Relaxed structures from a DFT study of As on O's site in Nb2O5 (C2/c)

They can include metastable forms and reference structures, such as a clean host or a free molecule. Learned potentials proposed many of the starting structures, and made any amorphous part.

A periodic cell (AsNb20O49, charge -1), relaxed in HSE06:
70
Lattice="6.3972 -7.3394 0.0298 -7.8231 -2.4465 5.3619 -4.9713 -7.3394 -5.4214" pbc="T T T"
Nb -0.719 -13.514 -4.057
Nb -3.504 -6.141 -4.086
Nb -3.575 -11.049 -4.013
O -5.306 -6.816 -4.024
O -1.74 -15.04 -3.406
O -1.727 -10.132 -3.381
O 2.167 -11.82 -3.019
O -4.208 -9.499 -2.832
O -0.76 -12.486 -2.562
O -7.203 -10.104 -2.633
O -0.708 -7.545 -2.554
O -3.226 -11.871 -2.016
O 3.266 -9.277 -2.019
O -3.219 -6.95 -2.04
Nb 2.083 -10.741 -1.576
O 0.29 -10.05 -1.497
O -6.088 -7.938 -1.467
Nb -4.213 -13.434 -1.376
O -6.001 -12.736 -1.352
Nb -1.414 -10.959 -1.362
Nb -7.866 -8.578 -1.406
Nb -1.446 -6.013 -1.365
Nb -4.24 -8.456 -1.337
Nb 2.138 -6.108 -1.266
O 0.369 -5.374 -1.297
O -2.472 -4.487 -0.769
O -2.447 -14.339 -0.704
O -8.797 -11.882 -0.686
O -2.427 -9.45 -0.733
O 3.981 -6.977 -0.624
As -5.245 -5.365 -0.451
O -4.931 -14.992 -0.24
O -4.961 -10.051 -0.237
O 1.452 -7.635 -0.16
O 1.445 -2.714 -0.1
O -7.83 -9.547 0.114
O -1.461 -7.038 0.141
O -7.787 -14.397 0.177
O -1.477 -11.963 0.178
O -1.42 -2.168 0.173
O -3.977 -2.808 0.581
O -3.98 -12.57 0.665
O -10.314 -10.14 0.664
O -3.894 -7.885 0.706
O 2.443 -5.243 0.749
Nb -4.892 -10.979 1.3
O -0.318 -9.336 1.298
Nb -2.107 -8.578 1.347
Nb -8.556 -6.125 1.322
O -0.391 -4.385 1.348
Nb -2.232 -3.784 1.295
O -6.692 -11.676 1.374
Nb -8.517 -11.055 1.355
Nb 1.447 -8.641 1.363
O -6.877 -6.964 1.413
Nb -5.017 -6.419 1.52
O -3.096 -10.133 1.978
O -9.597 -7.683 1.976
O -3.157 -5.304 2.026
O -5.615 -9.432 2.508
O 0.731 -7.067 2.519
O -5.664 -4.747 2.624
O -2.103 -7.615 2.875
O -8.526 -5.146 2.851
O -4.67 -2.119 3.324
O -4.598 -7.026 3.545
Nb -2.794 -10.959 4.075
O -1.007 -10.258 4.063
Nb -2.82 -6.079 4.08
Nb -5.645 -3.68 4.055

A periodic cell (AsNb20O49, charge +5), relaxed in DD-RSH-CAM:
70
Lattice="6.3972 -7.3394 0.0298 -7.8231 -2.4465 5.3619 -4.9713 -7.3394 -5.4214" pbc="T T T"
Nb -0.655 -13.483 -4.104
Nb -3.47 -10.977 -4.066
Nb -3.511 -6.063 -4.095
O -5.294 -6.793 -4.045
O -1.705 -15.002 -3.415
O -1.717 -10.102 -3.396
O 2.172 -11.919 -2.86
O -4.273 -9.51 -2.948
O -0.733 -12.484 -2.595
O -7.02 -9.919 -2.598
O -0.75 -7.602 -2.547
O -3.222 -11.882 -2.06
O 3.125 -9.321 -2.107
O -3.223 -6.968 -2.084
Nb -4.077 -8.526 -1.46
Nb -4.2 -13.414 -1.44
O -6.026 -12.713 -1.388
Nb -1.377 -11.026 -1.388
Nb 2.295 -10.853 -1.433
Nb -7.791 -8.481 -1.391
Nb -1.438 -6.087 -1.37
O 0.441 -10.474 -1.257
O 0.343 -5.45 -1.299
Nb 2.14 -6.047 -1.156
O -5.932 -7.847 -1.053
O -2.447 -14.305 -0.765
O -8.844 -11.845 -0.748
O -2.463 -9.455 -0.737
O 3.956 -6.97 -0.704
O -2.579 -4.574 -0.671
O -4.938 -14.911 -0.225
O 1.513 -7.793 -0.213
O 1.477 -2.684 -0.168
O -7.931 -14.407 -0.013
O -5.012 -9.854 0.015
O -1.451 -7.095 0.112
O -1.616 -2.139 0.061
O -1.468 -11.936 0.159
O -7.696 -9.366 0.222
O -3.968 -12.579 0.586
O -10.272 -10.069 0.619
O -3.886 -7.685 0.583
O 2.425 -5.254 0.63
O -4.135 -3.073 0.761
Nb -5.62 -8.135 1.133
As -4.724 -4.827 1.178
O -6.763 -11.757 1.255
Nb -4.991 -11.175 1.326
Nb -8.541 -11.012 1.299
Nb -2.09 -8.59 1.307
O -6.872 -6.776 1.258
Nb -8.618 -6.077 1.303
O -0.291 -4.373 1.324
Nb -1.953 -3.547 1.301
O -0.333 -9.27 1.384
Nb 1.441 -8.536 1.411
O -3.176 -10.091 2.017
O -9.578 -7.64 1.97
O -3.191 -5.038 2.026
O -5.833 -9.536 2.437
O 0.713 -7.054 2.46
O -5.714 -4.44 2.503
O -2.212 -7.515 2.762
O -8.612 -5.105 2.82
O -4.926 -7.278 2.995
O -4.58 -2.066 3.415
Nb -2.774 -10.841 3.938
Nb -2.786 -6.027 3.947
O -1.03 -10.235 4.139
Nb -5.603 -3.545 4.154

A periodic cell (AsNb20O49, charge +4, atomic moments summing to 0.7 μB), relaxed in DD-RSH-CAM:
70
Lattice="6.3972 -7.3394 0.0298 -7.8231 -2.4465 5.3619 -4.9713 -7.3394 -5.4214" pbc="T T T"
Nb -0.637 -13.494 -4.088
Nb -3.513 -10.959 -4.066
Nb -3.505 -6.068 -4.087
O -5.291 -6.82 -4.013
O -1.69 -14.985 -3.384
O -1.729 -10.107 -3.397
O -4.269 -9.508 -2.917
O 2.142 -11.951 -2.786
O -0.715 -12.483 -2.582
O -7.011 -9.907 -2.587
O -0.738 -7.554 -2.61
O -3.239 -11.889 -2.059
O 3.108 -9.315 -2.07
O -3.208 -6.981 -2.073
Nb -4.263 -13.406 -1.455
O -6.09 -12.732 -1.441
Nb -1.389 -11.037 -1.401
Nb 2.267 -10.863 -1.362
Nb -4.093 -8.514 -1.428
Nb -7.777 -8.44 -1.377
Nb -1.431 -6.072 -1.377
O 0.355 -5.388 -1.297
O 0.414 -10.447 -1.242
Nb 2.093 -6.072 -1.075
O -5.925 -7.793 -1.01
O -8.871 -11.897 -0.776
O -2.484 -14.306 -0.74
O -2.467 -9.486 -0.743
O 3.963 -6.982 -0.655
O -2.556 -4.588 -0.667
O -4.964 -14.886 -0.198
O 1.49 -7.711 -0.199
O 1.46 -2.683 -0.178
O -7.895 -14.427 0.004
O -1.443 -11.979 0.144
O -5.026 -9.736 0.109
O -7.821 -9.471 0.107
O -1.357 -7.124 0.065
O -1.473 -2.145 0.068
O -3.733 -7.647 0.536
O -4.015 -12.514 0.576
O -10.319 -10.087 0.59
O 2.447 -5.223 0.658
O -3.945 -2.831 0.686
As -4.788 -5.182 1.165
O -6.763 -11.708 1.264
Nb -8.568 -11.013 1.27
O -0.276 -9.312 1.348
Nb -2.039 -8.614 1.291
Nb -5.464 -7.982 1.264
O -7.002 -6.934 1.312
Nb -8.662 -6.067 1.271
O -0.32 -4.354 1.322
Nb -2.014 -3.53 1.314
Nb -4.999 -11.12 1.378
Nb 1.484 -8.601 1.407
O -3.169 -10.059 2.02
O -9.632 -7.628 1.973
O -3.224 -5.073 1.975
O -5.706 -4.473 2.43
O -5.803 -9.447 2.485
O 0.733 -7.072 2.48
O -2.122 -7.559 2.755
O -8.646 -5.084 2.784
O -4.764 -7.252 3.089
O -4.59 -2.072 3.369
Nb -2.852 -6.099 3.923
Nb -2.769 -10.848 3.968
O -1.011 -10.236 4.087
Nb -5.598 -3.573 4.081

A periodic cell (AsNb20O49, charge +3), relaxed in DD-RSH-CAM:
70
Lattice="6.3972 -7.3394 0.0298 -7.8231 -2.4465 5.3619 -4.9713 -7.3394 -5.4214" pbc="T T T"
Nb -0.639 -13.486 -4.091
Nb -3.515 -10.948 -4.07
Nb -3.507 -6.088 -4.101
O -5.298 -6.827 -4.018
O -1.687 -14.969 -3.372
O -1.73 -10.1 -3.405
O -4.266 -9.511 -2.903
O 2.106 -11.996 -2.739
O -0.709 -12.472 -2.585
O -7.016 -9.912 -2.586
O -0.736 -7.529 -2.65
O -3.246 -11.89 -2.058
O -3.208 -7.001 -2.075
O 3.108 -9.354 -2.038
Nb -4.297 -13.388 -1.456
O -6.122 -12.737 -1.491
Nb -1.395 -11.035 -1.402
Nb -4.116 -8.511 -1.407
Nb -7.783 -8.428 -1.389
Nb -1.428 -6.069 -1.383
Nb 2.227 -10.927 -1.306
O 0.352 -5.366 -1.295
O 0.389 -10.409 -1.246
Nb 2.078 -6.081 -1.058
O -5.937 -7.759 -1.02
O -8.877 -11.904 -0.808
O -2.512 -14.314 -0.743
O -2.477 -9.507 -0.747
O -2.509 -4.582 -0.67
O 3.96 -6.999 -0.63
O -4.993 -14.861 -0.186
O 1.459 -7.676 -0.181
O 1.467 -2.692 -0.198
O -7.891 -14.422 -0.001
O -1.331 -7.138 0.045
O -1.421 -12.005 0.132
O -7.847 -9.496 0.061
O -1.406 -2.179 0.076
O -5.038 -9.688 0.16
O -3.688 -7.65 0.509
O -4.033 -12.477 0.579
O -10.34 -10.087 0.564
O 2.457 -5.21 0.676
O -3.863 -2.728 0.679
As -4.805 -5.278 1.043
Nb -8.581 -11.006 1.242
O -6.765 -11.672 1.269
O -0.267 -9.32 1.335
Nb -2.04 -8.627 1.285
Nb -5.424 -7.88 1.31
O -7.082 -7.033 1.323
Nb -8.689 -6.061 1.26
O -0.31 -4.356 1.333
Nb -2.028 -3.562 1.332
Nb -5 -11.078 1.426
Nb 1.487 -8.608 1.42
O -3.232 -5.099 1.908
O -3.162 -10.062 2.025
O -9.676 -7.616 1.972
O -5.666 -4.455 2.351
O -5.755 -9.404 2.533
O 0.729 -7.06 2.487
O -2.106 -7.58 2.75
O -8.631 -5.091 2.776
O -4.717 -7.213 3.155
O -4.599 -2.065 3.352
Nb -2.897 -6.123 3.898
Nb -2.787 -10.885 3.995
Nb -5.61 -3.612 3.997
O -1.015 -10.265 4.061

A periodic cell (AsNb20O49, charge +2, atomic moments summing to 0.7 μB), relaxed in DD-RSH-CAM:
70
Lattice="6.3972 -7.3394 0.0298 -7.8231 -2.4465 5.3619 -4.9713 -7.3394 -5.4214" pbc="T T T"
Nb -0.717 -13.489 -4.059
Nb -3.636 -11.093 -4.056
O -5.308 -6.819 -4.103
Nb -3.536 -6.166 -4.094
O -1.749 -15.043 -3.402
O -1.696 -10.118 -3.392
O 2.172 -11.871 -2.956
O -4.207 -9.53 -2.892
O -0.716 -12.496 -2.564
O -7.192 -10.107 -2.621
O -0.766 -7.553 -2.553
O 3.195 -9.261 -2.063
O -3.263 -6.958 -2.056
O -3.203 -11.869 -2.046
Nb -1.47 -10.838 -1.55
Nb 2.174 -10.804 -1.527
O 0.314 -10.21 -1.482
O -6.055 -7.856 -1.46
Nb -4.207 -13.439 -1.383
Nb -7.842 -8.553 -1.439
Nb -4.262 -8.5 -1.418
Nb -1.462 -6.052 -1.366
O -5.992 -12.738 -1.318
O 0.338 -5.435 -1.272
Nb 2.098 -6.219 -1.172
O -2.418 -14.321 -0.721
O -8.808 -11.868 -0.676
O -2.445 -9.454 -0.682
O -2.648 -4.58 -0.734
O 3.958 -7.003 -0.625
O -4.893 -14.908 -0.18
O -4.962 -10.004 -0.245
O 1.434 -7.721 -0.172
As -5.623 -5.189 -0.195
O 1.45 -2.738 -0.109
O -0.945 -12.062 0.015
O -7.821 -9.5 0.099
O -1.48 -7.067 0.127
O -1.496 -2.25 0.107
O -7.81 -14.393 0.175
O -3.789 -12.431 0.603
O -10.308 -10.111 0.641
O -3.948 -7.714 0.617
O -4.002 -2.835 0.64
O 2.421 -5.28 0.747
Nb -8.499 -10.979 1.293
Nb -4.879 -10.903 1.3
Nb -2.087 -8.563 1.344
Nb -8.605 -6.148 1.291
O -0.437 -4.402 1.298
Nb -2.283 -3.805 1.329
O -6.674 -11.575 1.379
O -0.335 -9.297 1.382
Nb 1.46 -8.661 1.432
O -6.834 -6.974 1.396
Nb -5.037 -6.669 1.766
O -3.113 -10.081 1.974
O -9.561 -7.641 1.986
O -3.246 -5.322 2.035
O -5.546 -9.229 2.443
O 0.733 -7.06 2.523
O -5.69 -4.803 2.617
O -8.559 -5.122 2.761
O -2.214 -7.581 2.852
O -4.666 -2.131 3.331
O -4.69 -6.979 3.655
Nb -5.656 -3.72 4.037
Nb -2.816 -10.97 4.07
O -1.026 -10.325 4.088
Nb -2.8 -6.054 4.103

A periodic cell (AsNb20O49, charge +1), relaxed in DD-RSH-CAM:
70
Lattice="6.3972 -7.3394 0.0298 -7.8231 -2.4465 5.3619 -4.9713 -7.3394 -5.4214" pbc="T T T"
Nb -0.73 -13.506 -4.068
Nb -3.618 -11.088 -4.055
O -5.308 -6.808 -4.094
Nb -3.537 -6.155 -4.079
O -1.745 -15.04 -3.393
O -1.701 -10.12 -3.395
O 2.189 -11.854 -2.989
O -4.198 -9.53 -2.874
O -0.726 -12.488 -2.589
O -7.2 -10.117 -2.613
O -0.762 -7.57 -2.533
O -3.209 -11.869 -2.037
O 3.225 -9.296 -2.048
O -3.268 -6.959 -2.045
Nb -1.469 -10.849 -1.53
Nb 2.152 -10.819 -1.525
O 0.317 -10.193 -1.479
O -6.077 -7.936 -1.503
Nb -4.208 -13.435 -1.369
Nb -7.872 -8.571 -1.427
Nb -4.267 -8.504 -1.395
Nb -1.461 -6.06 -1.354
O -5.993 -12.746 -1.308
O 0.327 -5.424 -1.275
Nb 2.111 -6.155 -1.236
O -2.409 -14.315 -0.698
O -8.804 -11.867 -0.664
O -2.441 -9.463 -0.684
O -2.642 -4.589 -0.73
O 3.952 -6.998 -0.63
As -5.63 -5.267 -0.323
O -4.884 -14.927 -0.184
O -4.945 -10.006 -0.213
O 1.44 -7.662 -0.153
O 1.447 -2.724 -0.102
O -0.953 -12.065 -0.008
O -7.825 -9.502 0.122
O -1.459 -7.071 0.138
O -1.466 -2.234 0.112
O -7.813 -14.401 0.164
O -3.798 -12.458 0.613
O -3.898 -7.724 0.622
O -3.973 -2.799 0.621
O -10.306 -10.112 0.664
O 2.428 -5.266 0.75
Nb -8.497 -10.993 1.31
Nb -4.886 -10.955 1.31
Nb -8.567 -6.171 1.312
O -0.423 -4.388 1.301
Nb -2.263 -3.769 1.31
O -6.683 -11.622 1.364
O -0.335 -9.291 1.361
Nb -2.101 -8.565 1.359
Nb 1.45 -8.636 1.393
O -6.824 -6.927 1.517
Nb -4.975 -6.496 1.652
O -3.12 -10.083 1.982
O -9.552 -7.65 1.996
O -3.203 -5.299 2.024
O -5.593 -9.403 2.504
O 0.742 -7.057 2.536
O -5.654 -4.741 2.649
O -8.547 -5.092 2.752
O -2.179 -7.582 2.864
O -4.665 -2.111 3.338
O -4.665 -7.003 3.603
Nb -2.82 -10.963 4.06
O -1.034 -10.296 4.093
Nb -2.816 -6.056 4.102
Nb -5.662 -3.678 4.065

A periodic cell (AsNb20O49, atomic moments summing to 0.9 μB), relaxed in DD-RSH-CAM:
70
Lattice="6.3972 -7.3394 0.0298 -7.8231 -2.4465 5.3619 -4.9713 -7.3394 -5.4214" pbc="T T T"
Nb -0.718 -13.511 -4.077
Nb -3.61 -11.084 -4.052
O -5.306 -6.82 -4.082
Nb -3.527 -6.148 -4.076
O -1.744 -15.038 -3.395
O -1.71 -10.13 -3.408
O 2.167 -11.858 -3.003
O -4.197 -9.533 -2.865
O -0.73 -12.491 -2.6
O -7.189 -10.103 -2.612
O -0.757 -7.576 -2.538
O 3.228 -9.309 -2.052
O -3.218 -11.878 -2.037
O -3.268 -6.971 -2.042
Nb -1.471 -10.866 -1.528
Nb 2.138 -10.832 -1.526
O 0.312 -10.197 -1.477
O -6.084 -7.929 -1.495
Nb -4.217 -13.436 -1.367
Nb -7.873 -8.574 -1.43
Nb -4.275 -8.5 -1.381
Nb -1.462 -6.05 -1.377
O -5.998 -12.758 -1.318
Nb 2.12 -6.131 -1.255
O 0.329 -5.417 -1.282
O -2.419 -14.323 -0.705
O -8.801 -11.867 -0.661
O -2.442 -9.476 -0.696
O -2.637 -4.586 -0.727
O 3.959 -7.003 -0.636
As -5.599 -5.234 -0.282
O -4.891 -14.945 -0.197
O -4.956 -10.027 -0.227
O 1.446 -7.642 -0.16
O 1.444 -2.724 -0.104
O -0.969 -12.073 -0.016
O -7.83 -9.508 0.118
O -1.47 -7.073 0.114
O -1.447 -2.232 0.1
O -7.799 -14.401 0.172
O -3.85 -12.481 0.615
O -3.901 -7.774 0.619
O -3.958 -2.779 0.627
O -10.309 -10.12 0.659
O 2.427 -5.264 0.747
Nb -8.499 -11.008 1.311
Nb -4.883 -10.965 1.306
O -0.332 -9.283 1.338
Nb -2.108 -8.56 1.343
Nb -8.544 -6.18 1.291
O -0.417 -4.383 1.307
Nb -2.26 -3.769 1.314
O -6.692 -11.629 1.362
Nb 1.451 -8.62 1.379
O -6.867 -6.958 1.487
Nb -4.984 -6.492 1.637
O -3.119 -10.089 1.968
O -9.584 -7.677 1.998
O -3.16 -5.281 2.046
O -5.591 -9.429 2.51
O 0.741 -7.061 2.534
O -8.53 -5.084 2.736
O -5.643 -4.757 2.666
O -2.162 -7.587 2.856
O -4.666 -2.113 3.334
O -4.615 -7.022 3.627
Nb -2.82 -10.976 4.041
O -1.03 -10.292 4.08
Nb -2.829 -6.064 4.096
Nb -5.662 -3.67 4.068

A periodic cell (AsNb20O49, charge -1), relaxed in DD-RSH-CAM:
70
Lattice="6.3972 -7.3394 0.0298 -7.8231 -2.4465 5.3619 -4.9713 -7.3394 -5.4214" pbc="T T T"
Nb -0.721 -13.502 -4.056
Nb -3.495 -6.133 -4.087
Nb -3.572 -11.036 -4.012
O -5.305 -6.776 -4.015
O -1.736 -15.03 -3.395
O -1.724 -10.125 -3.381
O 2.183 -11.811 -3.019
O -4.194 -9.487 -2.836
O -0.768 -12.49 -2.551
O -7.224 -10.104 -2.641
O -0.713 -7.554 -2.554
O -3.232 -11.872 -2.023
O 3.264 -9.294 -2.037
O -3.218 -6.955 -2.047
Nb 2.088 -10.751 -1.57
O 0.294 -10.105 -1.491
O -6.093 -7.971 -1.469
Nb -4.215 -13.438 -1.375
O -6.008 -12.779 -1.35
Nb -1.43 -10.958 -1.369
Nb -7.876 -8.586 -1.409
Nb -1.444 -6.021 -1.372
Nb -4.239 -8.456 -1.336
Nb 2.147 -6.117 -1.258
O 0.372 -5.415 -1.285
O -2.462 -4.499 -0.773
O -2.449 -14.344 -0.7
O -8.804 -11.885 -0.681
O -2.427 -9.45 -0.731
O 3.981 -6.985 -0.61
As -5.209 -5.369 -0.453
O -4.924 -14.982 -0.232
O -4.946 -10.051 -0.241
O 1.468 -7.641 -0.156
O 1.451 -2.709 -0.096
O -7.839 -9.544 0.111
O -1.484 -7.045 0.127
O -7.809 -14.397 0.175
O -1.467 -11.968 0.163
O -1.441 -2.179 0.153
O -3.974 -2.803 0.582
O -3.971 -12.556 0.65
O -10.307 -10.127 0.657
O -3.903 -7.888 0.704
O 2.438 -5.238 0.754
Nb -4.886 -10.97 1.296
O -0.318 -9.289 1.306
Nb -2.12 -8.57 1.342
Nb -8.554 -6.125 1.317
Nb -2.237 -3.779 1.29
O -6.688 -11.642 1.375
Nb -8.517 -11.048 1.351
Nb 1.451 -8.636 1.367
O -6.879 -6.942 1.427
O -0.39 -4.342 1.356
Nb -5.01 -6.415 1.526
O -3.097 -10.127 1.978
O -9.593 -7.683 1.968
O -3.151 -5.289 2.033
O -5.592 -9.439 2.524
O 0.748 -7.068 2.527
O -5.644 -4.746 2.632
O -8.544 -5.142 2.835
O -2.137 -7.61 2.862
O -4.675 -2.123 3.323
O -4.601 -7.033 3.554
Nb -2.804 -10.965 4.068
O -1.013 -10.292 4.076
Nb -2.835 -6.085 4.079
Nb -5.644 -3.682 4.057
